Relaxed structures: InGa2As2Sb

In InGa2As2Sb, every As atom was replaced by N or P. Each began in the structure of InGa2As2Sb, and the atoms and the lattice relaxed within its symmetry.

InGa2P2Sb (I-4m2), relaxed in r2SCAN (VASP):
{"group": "I-4m2", "cell": {"a": 4.117, "c": 17.54}, "sites": [["Ga", "4e", 0, 0, 0.1591], ["In", "2b", 0, 0, 0.5], ["P", "4f", 0, 0.5, 0.0861], ["Sb", "2d", 0, 0.5, 0.75]]}

InGa2P2Sb (I-4m2), held on the lattice of InGa2As2Sb, relaxed in PBEsol (VASP):
{"group": "I-4m2", "cell": {"a": 4.215, "c": 17.884}, "sites": [["Ga", "4e", 0, 0, 0.1591], ["In", "2b", 0, 0, 0.5], ["P", "4f", 0, 0.5, 0.0857], ["Sb", "2d", 0, 0.5, 0.75]]}
